Crystal record: La3Ni4Sn4 (Immm)

The starting structure is that of La3Pd4Si4 (Immm), with Pd replaced by Ni, and Si replaced by Sn.

Method
VASP relaxed the atoms and the lattice in PBE, with PBE PAW potentials (Ni_pv, Sn_d, La), a 520 eV cutoff, Gaussian smearing of 0.1 eV and 6×6×6 k-points along the computed cell's own vectors. The spins are collinear and spin–orbit coupling is left out, so no moment has an orbital part. An atom's moment is the part within a sphere round it, so the atoms' moments needn't add up to the cell's.

Computing times, on virtual CPUs of a shared Intel Xeon server
Method | k-points | Work | Runs | Total CPU time
PBE (VASP) | 6×6×6 | 1 cell of 11 atoms, relaxed | 6 | 11 h
A total includes any relaxation, mostly from another method's geometry, and further runs for band edges, spin states, other properties or references, whose cells and meshes can differ.

A machine-learned potential finds that the relaxed structure, once disturbed, distorts and gains about 13 meV per atom or more. The PBE formation energy is against the pure elements, each relaxed by the same method, and has no fitted corrections. In a test on known compounds, such values lay typically 0.05 eV per atom from measured enthalpies, and over 0.18 in one case of ten. It doesn't show whether the crystal is stable against other compounds.

Structure
The crystal is orthorhombic, Immm (No. 71), with a = 4.346 Å, b = 4.543 Å, c = 25.481 Å. These and the sites are of the conventional cell, and the computed one has 11 atoms.

Element | Site | Position | Spin moment in PBE (μB)
Ni | 4j | 0, 1/2, 0.2488 | 0.00
Ni | 4i | 0, 0, 0.0989 | 0.00
Sn | 4i | 0, 0, 0.1992 | 0.00
Sn | 4j | 0, 1/2, 0.0562 | 0.00
La | 4i | 0, 0, 0.3454 | 0.00
La | 2b | 1/2, 0, 0 | 0.00

Results
Net spin moment of the 11-atom cell: PBE gives 0.00 μB
Formation energy: PBE gives −0.565 eV/atom
Volume: PBE gives 22.87 Å³ per atom

In PBE the state given has no atom with a moment of 0.1 μB or more, and no gap or one of under 0.1 eV. Its spins started with sizes of 1.5 μB on Ni. The crystal was first relaxed from a start with parallel spins, and two other patterns of signs were then tried at that geometry. Both ended with much the same moments as the first. An order that wasn't tried may lie lower. The relaxation kept the symmetry of the atoms and their starting spins. Any distortions of under 0.02 Å were then averaged out.